Relaxed structures: CsSrGa4H4

One point defect at a time was put into CsSrGa4H4: H vacancy (site 2 of 2); C interstitial. The perfect cell has 40 atoms. Its lattice was held, and the atoms relaxed.

A neutral H vacancy (site 2 of 2) in CsSrGa4H4 (P2/m), 40-atom cell, relaxed in PBEsol:
39
Lattice="-5.3979 0 7.5508 5.455 0 7.5942 -5.4264 8.7625 -0.0217" pbc="T T T"
H -0.929 2.191 0.692
H 1.032 0.011 2.247
Ga -2.797 4.399 2.494
Cs -0.022 2.191 3.729
Cs -5.432 6.574 3.812
Ga -2.58 0.014 5.107
Ga -2.58 4.368 5.107
Ga -2.687 8.738 5.062
H -0.929 0.058 5.378
H -0.929 4.323 5.378
Ga -3.063 2.191 6.315
Ga 2.475 2.191 6.306
Ga -8.419 6.583 6.325
Ga -2.993 6.561 6.347
H -4.741 2.191 6.516
H -4.677 6.53 6.55
Sr -10.693 8.76 7.546
Sr -5.266 4.383 7.568
Sr 0.062 4.503 7.636
Sr -5.364 8.641 7.614
H -0.615 2.191 8.365
H -6.072 6.524 8.564
H -0.646 6.62 8.586
Ga -2.301 2.191 8.706
Ga 2.903 2.191 8.804
Ga -7.756 6.546 8.754
Ga -2.329 6.597 8.775
H -4.365 4.37 9.797
H 1 4.435 9.879
H -4.427 8.708 9.857
Ga -2.709 0.002 10.023
Ga -2.709 4.379 10.023
Ga -2.769 8.745 10.067
Cs 0.063 2.191 11.299
Cs -5.404 6.57 11.385
Ga -2.658 4.406 12.635
H -1.049 0.205 13.044
H -1.049 4.177 13.044
H -4.649 6.613 14.123

A neutral C interstitial in CsSrGa4H4 (P2/m), 40-atom cell, relaxed in PBEsol:
41
Lattice="-5.3979 0 7.5508 5.455 0 7.5942 -5.4264 8.7625 -0.0217" pbc="T T T"
Ga -2.756 4.266 2.162
H -4.313 8.697 2.286
Cs -5.323 6.451 3.623
Cs 0.126 2.152 3.745
Ga -2.556 4.26 4.816
Ga -2.544 8.569 4.993
Ga -7.937 8.724 4.989
H -0.904 4.372 5.072
H -6.275 8.671 5.194
H -6.301 4.357 5.27
Ga -2.944 6.368 6.23
Ga -2.887 2.165 6.257
Ga -8.397 6.559 6.26
Ga 2.326 2.565 6.36
H -4.609 6.553 6.423
H -4.558 2.165 6.452
C 3.207 0.83 6.704
H 0.696 2.321 6.712
H 2.756 0.031 7.339
Sr -0.313 4.422 7.429
Sr -0.085 0.016 7.51
Sr -5.206 4.374 7.494
Sr -10.487 8.74 7.547
H -5.777 2.175 8.494
H -6.001 6.561 8.461
H -0.632 6.582 8.489
H -0.66 2.208 8.556
Ga 3.418 1.97 8.687
Ga -2.333 2.183 8.733
Ga -2.309 6.55 8.702
Ga -7.676 6.551 8.674
H 1.059 4.2 9.514
H 1.129 0.102 9.684
H -4.374 4.414 9.79
Ga -8.053 8.74 9.938
Ga -2.717 4.394 9.974
Ga -2.669 8.698 10.022
Cs 0.073 2.147 11.333
Cs -5.292 6.626 11.257
Ga -2.467 4.49 12.525
H -4.622 6.553 14.052
